Relaxed structures from a DFT study of Ta on Al's site in Y3Al5O12 (Ia-3d)

They can include metastable forms and reference structures, such as a clean host or a free molecule. Learned potentials proposed many of the starting structures, and made any amorphous part.

A periodic cell (Al19O48TaY12, charge +2), relaxed in r2SCAN:
80
Lattice="6.0052 6.0052 -6.0052 6.0052 6.0052 6.0052 6.0052 -6.0052 -6.0052" pbc="T T T"
O 11.627 0.601 -10.173
Al 10.48 -0.019 -8.937
O 13.228 2.392 -8.638
O 9.367 1.219 -8.39
Al 12.006 2.987 -7.505
O 8.387 3.389 -7.225
O 7.784 -0.373 -6.619
O 6.607 -4.166 -6.391
O 11.401 1.777 -6.381
O 12.614 4.209 -6.379
Al 8.994 -1.498 -6.013
Al 6.007 0 -6.007
Y 9 1.5 -6.019
Al 9.082 4.474 -6.027
Y 14.905 4.469 -6.024
O 6.617 1.77 -5.646
O 10.216 -0.372 -5.405
O 7.846 5.622 -5.406
O 13.782 6.366 -5.397
O 8.399 -2.631 -4.791
O 14.405 2.626 -4.793
O 9.629 3.361 -4.788
Y 6.024 -2.894 -4.469
Al 6.027 2.931 -4.476
Y 11.999 2.992 -4.509
O 6.379 -0.602 -4.211
O 12.372 0.61 -4.237
O 11.638 5.394 -4.23
O 8.631 1.215 -3.614
O 15.4 4.787 -3.625
O 9.381 7.221 -3.615
O 4.789 2.384 -3.363
O 7.225 3.623 -3.39
O 13.225 8.398 -3.381
Y 10.474 -0.017 -3.114
Al 3.004 -3.003 -3.005
Y 4.508 0.013 -2.993
Al 7.504 0.006 -2.989
Al 3.004 3.002 -3.005
Al 9.009 3.003 -3.004
Al 10.515 6 -3.019
Y 13.511 5.993 -3.015
Y 7.543 6.023 -2.895
O 4.793 -2.393 -2.627
O 10.794 2.382 -2.619
O 13.23 3.623 -2.647
O 8.638 -1.215 -2.393
O 2.619 1.218 -2.384
O 9.386 4.792 -2.395
O 6.38 0.612 -1.779
O 5.646 5.396 -1.773
O 11.64 6.607 -1.797
Y 6.019 3.013 -1.499
Al 11.992 3.075 -1.533
Y 11.995 8.899 -1.538
O 8.39 2.646 -1.22
O 3.614 3.38 -1.216
O 9.62 8.636 -1.217
O 4.236 -0.361 -0.612
O 10.171 0.385 -0.603
O 7.802 6.377 -0.604
O 11.402 4.235 -0.362
Ta 0.001 0 -0.002
Al 6.007 0 -0.002
Y 3.113 1.537 0.015
Al 8.936 1.532 0.018
Y 9.019 4.507 0.011
Al 6.006 6.005 -0.002
Al 9.024 7.502 0.004
O 5.404 1.795 0.37
O 6.618 4.229 0.372
O 11.412 10.171 0.382
O 10.235 6.379 0.611
O 9.63 2.617 1.217
Al 6.013 3.018 1.495
O 8.652 4.787 2.382
O 4.792 3.613 2.63
Al 7.538 6.025 2.928
Al 3.005 3.003 3.001
O 6.39 5.406 4.163

A periodic cell (Al19O48TaY12), relaxed in r2SCAN:
80
Lattice="6.0052 6.0052 -6.0052 6.0052 6.0052 6.0052 6.0052 -6.0052 -6.0052" pbc="T T T"
O 11.431 0.608 -10.088
Al 10.421 -0.065 -8.854
O 13.26 2.428 -8.598
O 9.322 1.195 -8.346
Al 12.018 3.004 -7.506
O 8.436 3.343 -7.246
O 6.615 -4.085 -6.586
O 7.781 -0.39 -6.604
O 11.412 1.777 -6.393
O 12.62 4.22 -6.369
Al 9.159 4.417 -6.069
Al 9.009 -1.5 -5.997
Al 6.005 0.003 -5.99
Y 8.991 1.471 -5.996
Y 15.001 4.508 -5.989
Ta 6.143 -5.866 -5.867
O 6.622 1.782 -5.636
O 10.226 -0.364 -5.395
O 7.924 5.423 -5.395
O 13.793 6.374 -5.388
O 8.434 -2.593 -4.755
O 14.413 2.638 -4.79
O 9.669 3.316 -4.811
Y 6.1 -3.023 -4.512
Al 6.017 2.959 -4.473
Y 12.019 2.989 -4.527
O 6.392 -0.597 -4.208
O 12.378 0.616 -4.222
O 11.62 5.406 -4.229
O 8.642 1.215 -3.603
O 15.353 4.765 -3.574
O 9.418 7.255 -3.578
O 7.223 3.599 -3.371
O 13.225 8.407 -3.368
O 4.791 2.388 -3.349
Al 3.022 -3.015 -3.015
Y 4.517 0.002 -2.995
Al 7.516 0.003 -2.99
Y 10.508 0.016 -3.016
Al 2.991 2.991 -2.983
Al 8.996 3.021 -3.014
Al 10.51 6.012 -3
Y 13.484 6.013 -3.017
Y 7.505 6.098 -3.022
Al 9.032 9.03 -2.979
O 10.77 2.43 -2.662
O 13.206 3.665 -2.687
O 4.806 -2.414 -2.639
O 8.657 -1.197 -2.37
O 2.634 1.219 -2.404
O 9.372 4.805 -2.412
O 6.396 0.615 -1.776
O 11.645 6.614 -1.784
O 5.639 5.369 -1.745
Al 11.947 3.155 -1.588
Y 6.006 3.01 -1.485
Y 12.027 8.992 -1.498
O 8.394 2.655 -1.213
O 3.592 3.367 -1.198
O 9.639 8.659 -1.195
O 4.259 -0.367 -0.638
O 10.191 0.414 -0.613
O 7.802 6.394 -0.596
O 11.373 4.26 -0.367
Al 6.008 0.015 0.001
Al 8.964 1.531 0.012
Y 9.018 4.523 0
Al 6.021 6.005 0.004
Al 9.021 7.516 0.005
Y 2.981 1.495 0.096
O 5.408 1.796 0.387
O 6.621 4.229 0.392
O 11.4 10.19 0.414
O 10.235 6.397 0.618
O 9.605 2.634 1.217
Al 6.008 3.015 1.511
O 8.661 4.789 2.388
O 4.811 3.635 2.655
Al 7.54 6.018 2.957
O 6.421 5.394 4.182

A periodic cell (Al19O48TaY12, atomic moments summing to 1.5 μB), relaxed in r2SCAN:
80
Lattice="6.0052 6.0052 -6.0052 6.0052 6.0052 6.0052 6.0052 -6.0052 -6.0052" pbc="T T T"
O 11.584 0.668 -10.097
Al 9.004 -2.996 -9.001
Al 10.479 -0.016 -8.92
O 13.245 2.421 -8.621
O 9.35 1.21 -8.369
Al 12.017 3.006 -7.508
O 8.426 3.372 -7.218
O 7.782 -0.394 -6.607
O 6.611 -3.997 -6.456
O 11.416 1.773 -6.401
O 12.613 4.223 -6.372
Al 9.004 -1.519 -6.005
Al 6.001 0.016 -5.997
Y 9 1.478 -6.007
Al 9.131 4.438 -6.004
Y 15.01 4.512 -6.005
O 6.636 1.764 -5.634
O 10.217 -0.375 -5.404
O 13.799 6.376 -5.389
O 7.967 5.428 -5.18
O 8.409 -2.617 -4.767
O 14.408 2.649 -4.79
O 9.682 3.297 -4.796
Y 6.05 -2.936 -4.489
Al 6.028 2.948 -4.477
Y 12.017 2.987 -4.522
O 6.378 -0.592 -4.204
O 12.372 0.619 -4.234
O 11.621 5.408 -4.231
O 8.642 1.208 -3.601
O 15.394 4.791 -3.597
O 9.387 7.248 -3.58
O 4.789 2.385 -3.356
O 13.231 8.412 -3.369
O 7.22 3.564 -3.344
Al 3.015 -3.001 -3.002
Y 4.508 0.019 -2.986
Al 7.512 0.002 -2.986
Y 10.498 0.003 -3.031
Al 9.005 3.005 -3
Al 10.504 6.018 -3.012
Y 13.507 6.012 -3.027
Y 7.527 6.045 -2.948
O 13.211 3.673 -2.676
O 4.797 -2.395 -2.63
O 10.79 2.426 -2.638
O 8.645 -1.21 -2.386
O 2.61 1.228 -2.424
O 9.386 4.796 -2.399
O 6.388 0.613 -1.777
O 5.64 5.375 -1.758
O 11.647 6.619 -1.798
Al 11.957 3.162 -1.556
Y 5.995 3.001 -1.482
Y 12.007 8.964 -1.506
O 8.399 2.658 -1.203
O 3.596 3.362 -1.214
O 9.623 8.65 -1.206
O 10.175 0.404 -0.664
O 4.231 -0.364 -0.638
O 7.802 6.383 -0.587
O 11.356 4.294 -0.363
Al 6.002 0.015 0.001
Ta 0.159 0.074 0.047
Y 2.936 1.478 0.022
Al 8.983 1.524 0.004
Y 9.014 4.515 0.011
Al 6.007 6.001 0.002
Al 9.014 7.524 0.008
O 5.411 1.788 0.383
O 6.611 4.227 0.391
O 11.404 10.141 0.385
O 10.228 6.409 0.621
O 9.619 2.631 1.221
Al 6.002 3.007 1.509
O 8.664 4.794 2.383
O 4.793 3.616 2.643
Al 7.527 6.011 2.942
Al 3.014 3.013 3.011
O 6.398 5.345 4.13

A periodic cell (Al19O48TaY12, charge -2), relaxed in r2SCAN:
80
Lattice="6.0052 6.0052 -6.0052 6.0052 6.0052 6.0052 6.0052 -6.0052 -6.0052" pbc="T T T"
O 11.613 0.602 -10.126
Al 9.021 -2.985 -9.019
Al 10.486 -0.03 -8.943
O 13.226 2.378 -8.651
O 9.372 1.217 -8.388
Al 12.006 3.003 -7.539
O 8.506 3.385 -7.269
O 7.794 -0.386 -6.607
O 6.7 -4.175 -6.428
O 11.396 1.789 -6.426
O 12.579 4.214 -6.399
Y 15.042 4.507 -6.108
Al 9.007 -1.506 -5.998
Al 11.999 0.009 -6.014
Y 8.997 1.507 -6.011
Al 8.985 4.495 -6.007
Al 12.009 5.994 -6.001
O 6.659 1.769 -5.626
O 10.218 -0.367 -5.422
O 13.769 6.376 -5.373
O 7.879 5.677 -5.284
O 8.397 -2.64 -4.794
O 14.418 2.631 -4.796
O 9.604 3.368 -4.796
Y 6.022 -3.07 -4.53
Y 12.006 3.005 -4.526
Al 6.022 2.903 -4.449
O 12.386 0.679 -4.315
O 6.382 -0.593 -4.227
O 11.618 5.4 -4.235
O 8.642 1.217 -3.594
O 9.399 7.224 -3.606
O 15.325 4.801 -3.49
O 7.23 3.596 -3.36
O 13.244 8.412 -3.373
O 4.832 2.318 -3.281
Y 10.529 -0.083 -2.965
Y 4.541 -0.008 -2.987
Al 7.518 0 -3.014
Al 9.014 2.992 -3.006
Y 7.514 6.019 -2.973
Al 10.511 6.002 -3.002
Y 13.495 6.031 -3
O 4.811 -2.395 -2.68
O 13.21 3.603 -2.661
O 10.791 2.427 -2.634
O 2.68 1.247 -2.45
O 8.598 -1.245 -2.439
O 9.377 4.786 -2.402
O 6.411 0.586 -1.768
O 5.645 5.37 -1.755
O 11.637 6.526 -1.775
Y 6.016 3.013 -1.472
Al 12.016 3.016 -1.516
Y 11.996 9.236 -1.411
O 9.575 8.602 -1.261
O 8.367 2.667 -1.203
O 3.614 3.373 -1.201
O 10.129 0.505 -0.65
O 4.206 -0.369 -0.617
O 7.809 6.373 -0.604
O 11.394 4.199 -0.35
Ta 11.962 11.738 -0.097
Y 3.011 1.511 -0.011
Al 8.918 1.54 0.026
Y 9.041 4.519 -0.01
Al 12.021 6.011 -0.012
Al 9.025 7.525 -0.011
O 5.419 1.789 0.38
O 6.613 4.233 0.408
O 10.244 6.404 0.599
O 11.056 10.071 0.754
O 9.596 2.632 1.22
Al 6.012 3.006 1.535
O 8.698 4.824 2.316
O 4.76 3.615 2.587
Al 7.597 6.109 2.8
Al 3.017 2.991 2.992
Al 9.01 3.006 2.989
O 6.549 5.51 3.995

A periodic cell (Al19O48TaY12, charge -1, atomic moments summing to 0.8 μB), relaxed in r2SCAN:
80
Lattice="6.0052 6.0052 -6.0052 6.0052 6.0052 6.0052 6.0052 -6.0052 -6.0052" pbc="T T T"
O 11.319 0.82 -10.07
Al 10.425 -0.021 -8.87
O 13.274 2.436 -8.603
O 9.285 1.192 -8.324
Al 12.027 2.997 -7.519
O 8.448 3.341 -7.249
O 7.781 -0.404 -6.602
O 6.653 -4.093 -6.544
O 11.417 1.773 -6.406
O 12.627 4.211 -6.371
Al 9.204 4.418 -6.097
Al 9.02 -1.507 -6.003
Al 6.004 -0.007 -6
Y 8.993 1.472 -6
Y 15.002 4.509 -5.999
Ta 6.137 6.105 -5.793
O 6.628 1.775 -5.651
O 10.234 -0.366 -5.412
O 8.019 5.458 -5.445
O 13.783 6.373 -5.38
O 8.447 -2.589 -4.756
O 14.421 2.64 -4.79
O 9.694 3.311 -4.826
Y 6.103 -3.033 -4.506
Al 6.014 2.947 -4.486
Y 12.024 2.976 -4.529
O 6.396 -0.582 -4.214
O 12.376 0.616 -4.214
O 11.613 5.405 -4.235
O 8.662 1.209 -3.614
O 15.367 4.777 -3.577
O 9.424 7.258 -3.592
O 4.796 2.382 -3.353
O 7.237 3.56 -3.396
O 13.216 8.406 -3.369
Y 7.464 6.064 -3.155
Y 4.524 -0.003 -3.002
Al 7.531 0.003 -3.001
Y 10.528 0.011 -2.979
Al 3.001 2.993 -2.986
Al 9.008 3.016 -3.02
Al 10.493 6.005 -3.005
Y 13.48 6.004 -3.017
Al 9.03 9.018 -2.985
O 10.784 2.423 -2.653
O 13.21 3.655 -2.684
O 4.801 -2.414 -2.635
O 8.664 -1.199 -2.375
O 2.636 1.219 -2.416
O 9.373 4.788 -2.422
O 6.418 0.619 -1.787
O 5.635 5.359 -1.775
O 11.641 6.601 -1.792
Al 11.971 3.119 -1.566
Y 6.015 3.015 -1.498
Y 12.033 9.012 -1.504
O 8.394 2.646 -1.225
O 3.6 3.369 -1.211
O 9.641 8.655 -1.202
O 4.305 -0.37 -0.673
O 10.16 0.396 -0.609
O 7.796 6.393 -0.569
O 11.374 4.249 -0.374
Al 6.019 0.015 -0.009
Al 8.961 1.528 0.015
Y 9.01 4.526 -0.026
Al 6.027 6.004 -0.013
Al 9.018 7.517 -0.004
Y 2.984 1.494 0.088
O 5.423 1.798 0.375
O 6.616 4.226 0.382
O 11.363 10.156 0.409
O 10.239 6.398 0.605
O 9.544 2.671 1.205
Al 6.006 3.015 1.506
O 8.662 4.8 2.393
O 4.808 3.631 2.648
Al 9.02 2.995 2.984
Al 7.529 6.009 2.979
O 6.421 5.347 4.179

A periodic cell (Al19O48TaY12, charge -1, atomic moments summing to 2.3 μB), relaxed in r2SCAN:
80
Lattice="6.0052 6.0052 -6.0052 6.0052 6.0052 6.0052 6.0052 -6.0052 -6.0052" pbc="T T T"
O 11.473 0.808 -9.982
Al 10.452 -0.013 -8.869
O 13.265 2.437 -8.621
O 9.3 1.2 -8.33
Al 12.021 3 -7.528
O 8.436 3.37 -7.225
O 7.778 -0.409 -6.606
O 6.766 -3.986 -6.511
O 11.418 1.768 -6.417
O 12.615 4.212 -6.378
Al 9.012 -1.519 -6.005
Y 8.99 1.477 -6.003
Al 9.166 4.441 -6.037
Y 15.021 4.51 -6.005
Ta 6.12 6.108 -5.87
O 6.636 1.768 -5.646
O 10.224 -0.37 -5.412
O 13.785 6.371 -5.382
O 8.048 5.488 -5.261
O 8.443 -2.61 -4.762
O 14.417 2.642 -4.796
O 9.695 3.299 -4.81
Y 6.053 -3.03 -4.52
Al 6.009 2.949 -4.492
Y 12.022 2.979 -4.532
O 6.387 -0.588 -4.218
O 12.378 0.622 -4.235
O 11.607 5.408 -4.24
O 8.655 1.21 -3.609
O 15.388 4.793 -3.583
O 9.403 7.254 -3.583
O 4.795 2.377 -3.353
O 7.227 3.56 -3.385
O 13.224 8.407 -3.367
Y 7.485 6.042 -3.065
Al 3.012 -3.006 -3.01
Y 4.52 -0.003 -3.002
Al 7.525 -0.003 -3.004
Y 10.52 0.003 -2.996
Al 3.005 3.001 -2.998
Al 9.012 3.009 -3.012
Al 10.492 6.01 -3.009
Y 13.489 6.009 -3.028
O 13.216 3.676 -2.705
O 4.791 -2.404 -2.639
O 10.803 2.424 -2.636
O 8.656 -1.208 -2.391
O 2.633 1.216 -2.439
O 9.375 4.787 -2.412
O 6.411 0.611 -1.788
O 5.638 5.34 -1.753
O 11.643 6.604 -1.797
Al 11.995 3.139 -1.559
Y 6.008 3.007 -1.496
Y 12.019 9.012 -1.499
O 8.389 2.654 -1.221
O 3.605 3.368 -1.221
O 9.625 8.648 -1.215
O 4.275 -0.372 -0.673
O 10.133 0.398 -0.676
O 7.798 6.384 -0.589
O 11.35 4.264 -0.377
Al 6.011 0.008 -0.012
Y 2.969 1.483 0.038
Al 8.962 1.52 -0.001
Y 9.013 4.517 -0.013
Al 6.018 5.998 -0.008
Al 12.006 6.004 0.002
Al 9.014 7.519 -0.009
O 5.421 1.792 0.372
O 6.617 4.222 0.391
O 11.327 10.117 0.39
O 10.232 6.403 0.605
O 9.567 2.64 1.21
Al 6.004 3.006 1.509
O 8.663 4.793 2.379
O 4.801 3.619 2.642
Al 3.017 3.012 3.01
Al 7.526 6.006 2.956
O 6.408 5.33 4.131

A periodic cell (Al19O48TaY12, charge +1, atomic moments summing to 0.8 μB), relaxed in r2SCAN:
80
Lattice="6.0052 6.0052 -6.0052 6.0052 6.0052 6.0052 6.0052 -6.0052 -6.0052" pbc="T T T"
O 11.637 0.697 -10.092
Al 10.488 -0.006 -8.94
O 13.237 2.411 -8.63
O 9.353 1.213 -8.377
Al 12.005 2.994 -7.509
O 8.403 3.376 -7.222
O 7.785 -0.385 -6.619
O 6.69 -4.082 -6.377
O 11.405 1.776 -6.387
O 12.609 4.206 -6.373
Al 9 -1.503 -6.009
Y 8.994 1.49 -6.017
Al 9.08 4.472 -6.025
Y 14.937 4.464 -6.02
O 6.633 1.761 -5.644
O 10.217 -0.371 -5.405
O 7.863 5.61 -5.385
O 13.785 6.359 -5.396
O 8.416 -2.623 -4.78
O 14.41 2.625 -4.796
O 9.632 3.352 -4.791
Y 6.028 -2.938 -4.491
Al 6.005 2.926 -4.485
Y 12.003 2.989 -4.505
O 6.378 -0.602 -4.213
O 12.381 0.619 -4.246
O 11.632 5.396 -4.231
O 8.642 1.211 -3.609
O 15.401 4.791 -3.612
O 9.371 7.212 -3.619
O 7.216 3.606 -3.392
O 13.231 8.394 -3.383
O 4.789 2.365 -3.345
Y 10.496 -0.032 -3.099
Y 4.505 0 -2.997
Al 7.508 0.001 -2.994
Al 9.01 2.999 -3.004
Al 10.508 6 -3.016
Y 13.507 5.998 -3.014
Al 9.011 9.004 -3.005
Y 7.529 6.029 -2.913
O 13.231 3.634 -2.663
O 4.79 -2.397 -2.631
O 10.804 2.39 -2.618
O 8.644 -1.213 -2.394
O 2.618 1.208 -2.396
O 9.377 4.788 -2.401
O 6.383 0.603 -1.78
O 5.641 5.382 -1.763
O 11.64 6.602 -1.8
Y 6.018 3.01 -1.502
Al 12.013 3.074 -1.526
Y 11.982 8.936 -1.534
O 8.386 2.644 -1.219
O 3.609 3.372 -1.216
O 9.598 8.623 -1.228
O 4.235 -0.362 -0.614
O 10.156 0.383 -0.624
O 7.8 6.368 -0.606
O 11.388 4.244 -0.371
Ta 0.004 0 -0.003
Al 6.007 -0.003 -0.002
Y 3.074 1.53 0.012
Al 8.939 1.524 0.013
Y 9.03 4.504 0.009
Al 6.006 6.001 -0.001
Al 12.012 6.005 -0.004
Al 9.019 7.498 0
O 5.407 1.792 0.361
O 6.616 4.222 0.377
O 11.329 10.081 0.365
O 10.235 6.383 0.611
O 9.614 2.618 1.212
Al 6.012 3.005 1.499
O 8.664 4.785 2.369
O 4.779 3.59 2.616
Al 7.531 6.005 2.932
Al 9.01 2.998 2.999
Al 9.009 9.004 2.999
O 6.385 5.3 4.085

A periodic cell (Al19O48TaY12, charge +2), relaxed in r2SCAN:
80
Lattice="6.0052 6.0052 -6.0052 6.0052 6.0052 6.0052 6.0052 -6.0052 -6.0052" pbc="T T T"
O 11.625 0.62 -10.223
Al 10.509 -0.001 -9.01
Al 9.018 3 -8.996
O 13.22 2.404 -8.659
O 9.394 1.213 -8.391
Al 12.002 3.004 -7.519
O 8.411 3.378 -7.213
O 7.796 -0.353 -6.606
O 6.602 -4.209 -6.384
O 11.412 1.774 -6.392
O 12.615 4.212 -6.383
Al 9.016 -1.492 -6.006
Y 9.02 1.51 -5.998
Al 9.005 4.517 -6.003
Y 15.029 4.494 -6.017
Al 6.043 -0.008 -5.92
O 6.609 1.792 -5.632
O 10.228 -0.365 -5.394
O 7.793 5.653 -5.38
O 13.802 6.358 -5.409
O 8.405 -2.628 -4.797
O 14.417 2.627 -4.802
O 9.614 3.414 -4.758
Y 5.99 -2.992 -4.522
Y 12.062 2.909 -4.526
Al 5.996 3 -4.497
O 11.706 5.351 -4.261
O 6.375 -0.623 -4.2
O 12.389 0.597 -4.227
O 9.312 7.257 -3.66
O 8.638 1.195 -3.629
O 15.399 4.792 -3.625
O 4.786 2.389 -3.369
O 7.216 3.601 -3.358
O 13.224 8.38 -3.357
Al 8.97 -2.915 -2.998
Y 4.491 -0.001 -3.006
Al 7.507 0 -3.005
Y 10.519 0.001 -3.004
Al 8.971 2.915 -3.012
Y 7.381 6.003 -3.004
Ta 10.51 6.003 -3.005
Y 13.636 6.003 -3.004
O 10.792 2.414 -2.652
O 13.225 3.63 -2.652
O 4.786 -2.391 -2.641
O 8.638 -1.195 -2.381
O 2.624 1.223 -2.408
O 9.312 4.75 -2.351
O 6.375 0.624 -1.81
O 5.619 5.386 -1.791
O 11.705 6.66 -1.751
Y 5.992 2.995 -1.493
Al 12.013 3.008 -1.516
Y 12.06 9.102 -1.478
O 9.613 8.597 -1.252
O 8.404 2.628 -1.212
O 3.602 3.387 -1.231
O 4.221 -0.353 -0.592
O 10.228 0.364 -0.615
O 7.793 6.358 -0.629
O 11.403 4.253 -0.414
Al 6.043 0.007 -0.09
Y 2.952 1.525 -0.098
Al 12 0.014 0
Al 9.017 1.492 -0.005
Al 5.995 5.991 -0.004
Al 9.006 7.494 -0.007
Y 8.959 4.482 0.092
O 5.399 1.753 0.408
O 6.602 4.209 0.375
O 11.411 10.237 0.384
O 10.227 6.358 0.587
O 9.607 2.617 1.227
Al 6.008 2.997 1.512
O 8.629 4.782 2.403
O 4.787 3.59 2.649
Al 7.507 6.005 3
Al 9.019 9.011 2.986
O 6.384 5.407 4.222

A periodic cell (Al19O48TaY12), relaxed in r2SCAN:
80
Lattice="6.0052 6.0052 -6.0052 6.0052 6.0052 6.0052 6.0052 -6.0052 -6.0052" pbc="T T T"
O 11.624 0.583 -10.24
Al 10.528 -0.008 -9.004
Al 9.023 2.999 -9.004
O 13.206 2.409 -8.629
O 9.422 1.219 -8.396
Al 11.993 3.005 -7.501
O 8.424 3.347 -7.213
O 7.838 -0.373 -6.566
O 6.596 -4.227 -6.391
O 11.387 1.806 -6.351
O 12.624 4.222 -6.4
Al 9.048 -1.506 -5.988
Al 12.008 0.012 -5.981
Y 9.019 1.499 -5.978
Al 9.006 4.502 -6.016
Y 15.024 4.487 -6.023
Al 6.062 -0.038 -5.916
O 6.617 1.767 -5.606
O 10.244 -0.365 -5.375
O 7.765 5.601 -5.443
O 13.847 6.366 -5.438
O 8.393 -2.619 -4.793
O 14.428 2.642 -4.788
O 9.614 3.442 -4.736
Y 6.006 -3.036 -4.508
Al 5.987 2.984 -4.502
Y 12.023 3.023 -4.482
O 11.837 5.435 -4.3
O 6.386 -0.633 -4.186
O 12.385 0.624 -4.199
O 9.185 7.208 -3.73
O 8.645 1.209 -3.613
O 15.427 4.772 -3.607
O 4.784 2.377 -3.363
O 7.2 3.581 -3.376
O 13.248 8.397 -3.378
Al 8.975 -2.984 -3.016
Y 4.501 -0.007 -3
Al 7.523 -0.006 -3
Y 10.523 -0.005 -2.998
Al 3.016 2.99 -2.998
Al 8.976 2.97 -2.979
Y 7.45 5.997 -2.998
Ta 10.577 5.989 -2.999
Y 13.647 5.998 -2.998
O 4.785 -2.394 -2.636
O 10.772 2.396 -2.611
O 13.25 3.597 -2.618
O 8.646 -1.221 -2.389
O 2.634 1.203 -2.399
O 9.183 4.777 -2.265
O 6.386 0.618 -1.813
O 5.619 5.407 -1.762
O 11.83 6.561 -1.704
Y 6.004 3.022 -1.494
Al 12.004 3.018 -1.503
Y 12.021 8.977 -1.511
O 9.612 8.561 -1.258
O 8.389 2.605 -1.203
O 3.619 3.374 -1.213
O 4.235 -0.374 -0.591
O 10.245 0.349 -0.621
O 7.765 6.397 -0.556
O 11.405 4.224 -0.359
Al 6.066 0.022 -0.084
Y 2.954 1.502 -0.038
Al 9.05 1.493 -0.012
Y 8.96 4.493 0.048
Al 9.007 7.496 0.017
Al 12.008 11.984 -0.017
O 5.402 1.766 0.364
O 6.596 4.212 0.395
O 11.388 10.191 0.356
O 10.239 6.365 0.599
O 9.624 2.617 1.221
Al 5.998 2.971 1.511
O 8.638 4.785 2.41
O 4.768 3.587 2.622
Al 7.505 5.998 3.007
O 6.379 5.364 4.205

A periodic cell (Al19O48TaY12, atomic moments summing to 1.5 μB), relaxed in r2SCAN:
80
Lattice="6.0052 6.0052 -6.0052 6.0052 6.0052 6.0052 6.0052 -6.0052 -6.0052" pbc="T T T"
O 11.612 0.597 -10.243
Al 10.509 0 -9.01
O 13.183 2.428 -8.64
O 9.406 1.233 -8.411
Al 11.979 3.013 -7.51
O 8.415 3.37 -7.227
O 7.836 -0.368 -6.581
O 6.595 -4.22 -6.376
O 11.387 1.803 -6.366
O 12.638 4.212 -6.413
Al 9.039 -1.501 -5.998
Al 6.054 0.005 -5.966
Al 12.004 0.012 -5.997
Y 9.011 1.511 -6
Al 9.005 4.505 -6.01
Y 15.014 4.495 -6.015
O 6.633 1.792 -5.603
O 10.239 -0.361 -5.384
O 7.769 5.612 -5.424
O 13.841 6.372 -5.434
O 8.38 -2.596 -4.797
O 14.421 2.635 -4.788
O 9.607 3.41 -4.76
Y 6.006 -3.001 -4.507
Al 5.974 2.992 -4.505
Y 12.041 3.003 -4.504
O 11.854 5.33 -4.277
O 6.374 -0.608 -4.211
O 12.38 0.616 -4.21
O 9.163 7.273 -3.682
O 8.641 1.207 -3.613
O 15.411 4.772 -3.603
O 4.774 2.377 -3.367
O 7.177 3.577 -3.375
O 13.25 8.421 -3.398
Al 8.959 -2.965 -3.011
Y 4.5 0 -3.004
Al 7.507 0 -3.005
Y 10.513 0 -3.006
Al 3.01 2.991 -2.993
Al 8.959 2.964 -2.999
Y 7.422 6.006 -3.005
Ta 10.515 6.005 -3.005
Y 13.6 6.005 -3.006
O 4.773 -2.377 -2.643
O 10.78 2.417 -2.631
O 13.25 3.589 -2.612
O 8.641 -1.207 -2.396
O 2.632 1.204 -2.389
O 9.163 4.737 -2.328
O 6.374 0.608 -1.799
O 5.607 5.407 -1.772
O 11.854 6.68 -1.733
Y 6.006 2.999 -1.499
Al 12.012 3.003 -1.506
Y 12.042 9.006 -1.508
O 8.38 2.596 -1.213
O 3.627 3.361 -1.202
O 9.607 8.601 -1.249
O 4.232 -0.375 -0.589
O 10.239 0.361 -0.626
O 7.769 6.398 -0.586
O 11.411 4.247 -0.403
Al 6.054 -0.006 -0.044
Y 2.971 1.499 0.001
Al 9.039 1.5 -0.012
Y 8.975 4.506 -0.005
Al 9.005 7.505 0
O 5.406 1.758 0.399
O 6.595 4.22 0.367
O 11.386 10.206 0.355
O 10.237 6.38 0.585
O 9.632 2.644 1.197
Al 6.007 3.002 1.502
O 8.637 4.8 2.384
O 4.774 3.588 2.627
Al 9.015 3.014 2.988
Al 7.506 6.005 3
O 6.375 5.389 4.205
Al 5.999 5.993 5.992

A periodic cell (Al19O48TaY12, charge -2), relaxed in r2SCAN:
80
Lattice="6.0052 6.0052 -6.0052 6.0052 6.0052 6.0052 6.0052 -6.0052 -6.0052" pbc="T T T"
O 11.617 0.587 -10.24
Al 10.508 -0.001 -9.01
O 13.209 2.44 -8.622
O 9.404 1.231 -8.417
Al 11.986 3.006 -7.517
O 8.425 3.379 -7.235
O 7.808 -0.391 -6.564
O 6.588 -4.228 -6.386
O 11.393 1.806 -6.375
O 12.649 4.22 -6.448
Al 9.034 -1.493 -6.001
Al 12.007 0.022 -6.003
Y 8.984 1.501 -6.043
Al 9.018 4.5 -6.012
Y 14.991 4.505 -5.972
Al 6.043 0.001 -5.938
O 6.644 1.785 -5.566
O 13.813 6.395 -5.451
O 10.237 -0.355 -5.398
O 7.776 5.596 -5.439
O 8.37 -2.566 -4.79
O 14.431 2.627 -4.781
O 9.606 3.397 -4.764
Y 6.027 -3.041 -4.509
Al 5.98 2.998 -4.498
Y 12.043 3.034 -4.503
O 11.786 5.29 -4.364
O 6.37 -0.614 -4.193
O 12.387 0.604 -4.215
O 9.225 7.344 -3.733
O 8.645 1.194 -3.618
O 15.408 4.774 -3.597
O 4.778 2.393 -3.359
O 7.204 3.565 -3.394
O 13.243 8.438 -3.418
Al 8.972 -2.944 -3.009
Y 4.486 -0.001 -3.006
Al 7.51 0 -3.005
Y 10.525 0 -3.005
Al 8.971 2.945 -2.999
Al 3.006 3.001 -2.985
Y 7.519 6.004 -3.004
Ta 10.526 6.004 -3.004
Y 13.502 6.005 -3.004
O 4.778 -2.394 -2.65
O 10.78 2.388 -2.616
O 13.243 3.572 -2.592
O 8.645 -1.193 -2.392
O 2.632 1.21 -2.401
O 9.224 4.666 -2.275
O 6.368 0.614 -1.817
O 5.612 5.416 -1.775
O 11.785 6.721 -1.647
Y 6.027 3.041 -1.503
Al 11.997 3.006 -1.498
Y 12.044 8.976 -1.505
O 8.369 2.566 -1.219
O 3.619 3.373 -1.2
O 9.604 8.614 -1.246
O 4.231 -0.385 -0.624
O 10.237 0.354 -0.612
O 7.777 6.415 -0.57
O 11.406 4.244 -0.385
Al 6.043 -0.001 -0.072
Y 2.966 1.502 0.021
Al 9.034 1.492 -0.01
Y 8.974 4.503 -0.024
Al 9.018 7.511 0.002
Al 12.007 11.988 -0.007
O 5.402 1.762 0.379
O 6.588 4.228 0.375
O 11.393 10.203 0.365
O 10.237 6.391 0.619
O 9.623 2.63 1.196
Al 5.992 3 1.493
O 8.636 4.794 2.396
O 4.774 3.616 2.612
Al 9.011 3.003 2.98
Al 7.508 6.005 3
O 6.381 5.401 4.21
